Relaxed structures: CdIn2Se4

One point defect at a time was put into CdIn2Se4: Se vacancy; Cd vacancy; In-on-Cd antisite. The perfect cell has 28 atoms. Its lattice was held, and the atoms relaxed.

A neutral Se vacancy in CdIn2Se4 (P-42m), 28-atom cell, relaxed in r2SCAN (VASP):
27
Lattice="5.8354 5.8354 6.0308 -5.8354 5.8354 -6.0308 -5.8354 5.8354 6.0308" pbc="T T T"
In -5.833 8.686 -3.028
Se -4.07 4.503 -1.535
Se -4.16 9.996 -1.487
Se -7.426 7.431 -1.406
Cd -5.777 5.825 -0.004
Cd -5.743 11.579 -0.043
Cd 0.247 5.588 0.387
Se -7.461 10.157 1.401
Se -1.658 4.21 1.452
Se -4.255 7.427 1.482
Se -1.591 10.091 1.482
In -5.923 8.78 2.977
In -2.945 11.758 2.977
In -8.403 12.087 3.003
In -6.251 14.238 3.003
In -3.036 5.762 3.092
In 0.073 8.871 3.092
Se -4.314 10.15 4.532
Se -4.503 15.74 4.496
Se -1.522 7.357 4.582
Se 4.24 7.426 4.625
Cd -5.825 17.448 6.027
Se -4.271 7.467 7.363
Se 1.514 7.461 7.432
Se -1.631 10.106 7.363
Se -4.21 13.329 7.483
In -2.85 11.669 9.033

A neutral Se vacancy in CdIn2Se4 (P-42m), 28-atom cell, relaxed in PBEsol (VASP):
27
Lattice="5.7819 5.7819 5.9218 -5.7819 5.7819 -5.9218 -5.7819 5.7819 5.9218" pbc="T T T"
In -5.78 8.61 -2.981
Se -4.006 4.437 -1.464
Se -4.1 9.882 -1.422
Se -7.381 7.394 -1.341
Cd -5.733 5.777 0.001
Cd -5.692 11.474 -0.039
Cd 0.229 5.552 0.375
Se -7.422 10.042 1.345
Se -1.674 4.149 1.374
Se -4.194 7.386 1.419
Se -1.604 9.976 1.419
In -5.867 8.703 2.93
In -2.921 11.649 2.93
In -3.01 5.709 3.034
In 0.073 8.792 3.034
In -8.322 11.97 2.962
In -6.188 14.104 2.962
Se -1.532 7.314 4.539
Se -4.228 10.01 4.497
Se -4.437 15.57 4.458
Se 4.169 7.381 4.581
Cd -5.777 17.297 5.923
Se -4.198 7.423 7.19
Se -1.641 9.98 7.19
Se 1.521 7.422 7.267
Se -4.149 13.237 7.296
In -2.828 11.561 8.863

A neutral Cd vacancy in CdIn2Se4 (P-42m), 28-atom cell, spin-polarized, relaxed in r2SCAN (VASP):
{"group": "I-42m", "cell": {"a": 11.671, "c": 12.062}, "sites": [["Cd", "2b", 0, 0, 0.5], ["Cd", "4c", 0, 0.5, 0], ["In", "16j", 0.0035, 0.2472, 0.2574], ["Se", "8i", 0.0941, 0.0941, 0.8704], ["Se", "8i", 0.1438, 0.1438, 0.3944], ["Se", "16j", 0.1347, 0.3621, 0.1201]]}

A neutral Cd vacancy in CdIn2Se4 (P-42m), 28-atom cell, spin-polarized, relaxed in PBEsol (VASP):
{"group": "I-42m", "cell": {"a": 11.564, "c": 11.844}, "sites": [["Cd", "2b", 0, 0, 0.5], ["Cd", "4c", 0, 0.5, 0], ["In", "16j", 0.0036, 0.2469, 0.2576], ["Se", "8i", 0.0925, 0.0925, 0.8736], ["Se", "8i", 0.1458, 0.1458, 0.3983], ["Se", "16j", 0.137, 0.3597, 0.1168]]}

A neutral In-on-Cd antisite in CdIn2Se4 (P-42m), 28-atom cell, relaxed in r2SCAN (VASP):
{"group": "I-42m", "cell": {"a": 11.671, "c": 12.062}, "sites": [["Cd", "2b", 0, 0, 0.5], ["Cd", "4c", 0, 0.5, 0], ["In", "2a", 0, 0, 0], ["In", "16j", 0.0024, 0.252, 0.2514], ["Se", "8i", 0.1343, 0.1343, 0.883], ["Se", "8i", 0.137, 0.137, 0.3834], ["Se", "16j", 0.1364, 0.3627, 0.617]]}

A neutral In-on-Cd antisite in CdIn2Se4 (P-42m), 28-atom cell, relaxed in PBEsol (VASP):
{"group": "I-42m", "cell": {"a": 11.564, "c": 11.844}, "sites": [["Cd", "2b", 0, 0, 0.5], ["Cd", "4c", 0, 0.5, 0], ["In", "2a", 0, 0, 0], ["In", "16j", 0.0024, 0.2521, 0.2516], ["Se", "8i", 0.1372, 0.1372, 0.8861], ["Se", "8i", 0.1396, 0.1396, 0.3873], ["Se", "16j", 0.139, 0.3603, 0.6134]]}
